Relaxed structures: MoS2

In a sheet of MoS2, a fraction x of the S atoms was replaced by Se. Every composition used one cell of 9 atoms with 6 of these sites, and the atoms and the in-plane lattice relaxed.

A sheet of MoSeS, relaxed in PBE (VASP):
9
Lattice="0 5.6245 0 -4.871 -2.8123 0 0 0 16.2284" pbc="T T F"
Se 0 1.875 6.364
S -1.624 -0.937 6.577
S -3.247 1.875 6.577
Mo -3.248 0 8.094
Mo 0 0.001 8.094
Mo -1.623 2.812 8.094
S 0 1.875 9.601
Se -1.624 -0.937 9.812
Se -3.247 1.875 9.812
